Relaxed structures: LiAu3

In LiAu3, every Li atom was replaced by Cu or Cd. Each began in the structure of LiAu3, and the atoms and the lattice relaxed within its symmetry.

LiAu3 (Pm-3m), relaxed in PBE (GPAW):
{"group": "Pm-3m", "cell": {"a": 4.077}, "sites": [["Au", "3c", 0, 0.5, 0.5], ["Li", "1a", 0, 0, 0]]}

LiAu3 (Pm-3m), relaxed in LDA (VASP):
{"group": "Pm-3m", "cell": {"a": 3.952}, "sites": [["Au", "3c", 0, 0.5, 0.5], ["Li", "1a", 0, 0, 0]]}

LiAu3 (Pm-3m), relaxed in WC (SIESTA):
{"group": "Pm-3m", "cell": {"a": 4.001}, "sites": [["Au", "3c", 0, 0.5, 0.5], ["Li", "1a", 0, 0, 0]]}

CuAu3 (Pm-3m), relaxed in PBE (GPAW):
{"group": "Pm-3m", "cell": {"a": 4.064}, "sites": [["Au", "3c", 0, 0.5, 0.5], ["Cu", "1a", 0, 0, 0]]}

CdAu3 (Pm-3m), relaxed in LDA (VASP):
{"group": "Pm-3m", "cell": {"a": 4.092}, "sites": [["Au", "3c", 0, 0.5, 0.5], ["Cd", "1a", 0, 0, 0]]}

CdAu3 (Pm-3m), relaxed in WC (SIESTA):
{"group": "Pm-3m", "cell": {"a": 4.124}, "sites": [["Au", "3c", 0, 0.5, 0.5], ["Cd", "1a", 0, 0, 0]]}

CuAu3 (Pm-3m), held on the lattice of LiAu3, relaxed in PBE (GPAW):
{"group": "Pm-3m", "cell": {"a": 4.077}, "sites": [["Au", "3c", 0, 0.5, 0.5], ["Cu", "1a", 0, 0, 0]]}

CuAu3 (Pm-3m), held on the lattice of LiAu3, relaxed in LDA (VASP):
{"group": "Pm-3m", "cell": {"a": 3.952}, "sites": [["Au", "3c", 0, 0.5, 0.5], ["Cu", "1a", 0, 0, 0]]}

CuAu3 (Pm-3m), held on the lattice of LiAu3, relaxed in r2SCAN (VASP):
{"group": "Pm-3m", "cell": {"a": 4.025}, "sites": [["Au", "3c", 0, 0.5, 0.5], ["Cu", "1a", 0, 0, 0]]}

CuAu3 (Pm-3m), held on the lattice of LiAu3, relaxed in WC (SIESTA):
{"group": "Pm-3m", "cell": {"a": 4.002}, "sites": [["Au", "3c", 0, 0.5, 0.5], ["Cu", "1a", 0, 0, 0]]}
